Monoclinic Au2Cr2O7 from first principles

This crystal was modelled from Ag2Cr2O7 (C2/m) by replacing Ag by Au.

Structure relaxed by r2SCAN in the program VASP. Relaxed separately: the machine-learned potential SevenNet-0.

Computing times, on virtual CPUs of a shared Intel Xeon server
Method | k-points | One run
r2SCAN (VASP) | 6×6×7 | not given
r2SCAN (GPAW) | 6×6×7 | 6.7 min on 8 CPUs
MS0 (VASP) | 6×6×7 | not given
SevenNet-0 | n/a | under 1 s on 1 CPU
PBEsol+DMFT (w2dynamics) | 8×6×6 | not given
One run is the wall time to compute the 11-atom cell from scratch, at fixed geometry with those k-points, plus any analysis of its bands, orbitals and charges, which differs between methods. DMFT's k-points and times are for primitive cells, which can have fewer atoms, and one run covers its bands and all the iterations of its loop.

A machine-learned potential finds that this structure, once disturbed, distorts and gains at least 12 meV per atom. The properties listed below are for a state with no moment on Cr. The density of states is a broadened average over interpolated bands, and can be 20% or more from the value at the Fermi level itself.

data_Au2Cr2O7
_symmetry_space_group_name_H-M 'C2/m'
_symmetry_Int_Tables_number 12
_cell_length_a 8.248
_cell_length_b 9.084
_cell_length_c 4.647
_cell_angle_alpha 90
_cell_angle_beta 109.57
_cell_angle_gamma 90
loop_
_atom_site_label
_atom_site_fract_x
_atom_site_fract_y
_atom_site_fract_z
O1 0 0 0.5
O2 0.6373 0 0.2572
O3 0.188 0.1492 0.2075
Cr1 0.1894 0 0.4152
Au1 0 0.3092 0

At 0 K, SevenNet-0 finds it unstable, with imaginary vibration at the zone centre (down to 46i cm⁻¹).

Property | Method and value
Formation energy (eV/atom) | r2SCAN gives −1.079
Volume per atom (Å³) | r2SCAN gives 14.91, SevenNet-0 gives 15.95
Bulk modulus (GPa) | SevenNet-0 gives 27
Density of states within 0.4 eV of E_F (states/eV per atom) | r2SCAN gives 0.36

It has no band gap in r2SCAN, and the states at the Fermi level are mainly Cr d, Au d and O p. Dynamical mean-field theory (PBEsol+DMFT in w2dynamics; U = 5.7 eV and J = 0.7 eV on Cr d; a static U of 8 eV on O p) describes the paramagnet at 600 K. Such results depend on U and J, and some true Mott insulators stay metals. The paramagnet is a Fermi liquid. It has a mass enhancement of 1.4 and no large unscreened d moment.